Relaxed structures: KCdSb

One point defect at a time was put into KCdSb: K vacancy; Cd vacancy; Sb-on-Cd antisite. The perfect cell has 24 atoms. Its lattice was held, and the atoms relaxed.

A neutral K vacancy in KCdSb (P4/nmm), 24-atom cell, relaxed in r2SCAN (VASP):
{"group": "I4mm", "cell": {"a": 9.656, "c": 16.564}, "sites": [["Cd", "8d", 0, 0.2445, 0.2519], ["Cd", "8d", 0, 0.2472, 0.7512], ["K", "2a", 0, 0, 0.9211], ["K", "4b", 0, 0.5, 0.4211], ["K", "8c", 0.2441, 0.2441, 0.5757], ["Sb", "2a", 0, 0, 0.1423], ["Sb", "2a", 0, 0, 0.6447], ["Sb", "4b", 0, 0.5, 0.1472], ["Sb", "8c", 0.2493, 0.2493, 0.3551]]}

A neutral K vacancy in KCdSb (P4/nmm), 24-atom cell, relaxed in PBEsol (VASP):
{"group": "I4mm", "cell": {"a": 9.575, "c": 16.318}, "sites": [["Cd", "8d", 0, 0.2447, 0.2517], ["Cd", "8d", 0, 0.2467, 0.7511], ["K", "2a", 0, 0, 0.92], ["K", "4b", 0, 0.5, 0.4197], ["K", "8c", 0.2448, 0.2448, 0.5771], ["Sb", "2a", 0, 0, 0.1418], ["Sb", "2a", 0, 0, 0.6436], ["Sb", "4b", 0, 0.5, 0.1471], ["Sb", "8c", 0.249, 0.249, 0.3554]]}

A neutral Cd vacancy in KCdSb (P4/nmm), 24-atom cell, spin-polarized, relaxed in r2SCAN (VASP):
{"group": "I-4m2", "cell": {"a": 9.656, "c": 16.564}, "sites": [["Cd", "2b", 0, 0, 0.5], ["Cd", "4f", 0, 0.5, 0.5022], ["Cd", "8g", 0.2405, 0.2405, 0], ["K", "8i", 0, 0.2461, 0.1679], ["K", "8i", 0, 0.2498, 0.6712], ["Sb", "8i", 0, 0.2505, 0.3965], ["Sb", "8i", 0, 0.2535, 0.8958]]}

A neutral Cd vacancy in KCdSb (P4/nmm), 24-atom cell, spin-polarized, relaxed in PBEsol (VASP):
{"group": "I-4m2", "cell": {"a": 9.575, "c": 16.318}, "sites": [["Cd", "2b", 0, 0, 0.5], ["Cd", "4f", 0, 0.5, 0.503], ["Cd", "8g", 0.2415, 0.2415, 0], ["K", "8i", 0, 0.2459, 0.1674], ["K", "8i", 0, 0.2511, 0.6711], ["Sb", "8i", 0, 0.2507, 0.396], ["Sb", "8i", 0, 0.2518, 0.8955]]}

A neutral Sb-on-Cd antisite in KCdSb (P4/nmm), 24-atom cell, relaxed in r2SCAN (VASP):
{"group": "I-4m2", "cell": {"a": 9.656, "c": 16.564}, "sites": [["Cd", "2b", 0, 0, 0.5], ["Cd", "4f", 0, 0.5, 0.0073], ["Cd", "8g", 0.2431, 0.2431, 0.5], ["K", "8i", 0, 0.247, 0.6718], ["K", "8i", 0, 0.2495, 0.1696], ["Sb", "2a", 0, 0, 0], ["Sb", "8i", 0, 0.248, 0.3923], ["Sb", "8i", 0, 0.2612, 0.8981]]}

A neutral Sb-on-Cd antisite in KCdSb (P4/nmm), 24-atom cell, relaxed in PBEsol (VASP):
{"group": "I-4m2", "cell": {"a": 9.575, "c": 16.318}, "sites": [["Cd", "2b", 0, 0, 0.5], ["Cd", "4f", 0, 0.5, 0.0073], ["Cd", "8g", 0.2437, 0.2437, 0.5], ["K", "8i", 0, 0.2466, 0.671], ["K", "8i", 0, 0.2506, 0.1698], ["Sb", "2a", 0, 0, 0], ["Sb", "8i", 0, 0.248, 0.3919], ["Sb", "8i", 0, 0.2607, 0.8971]]}
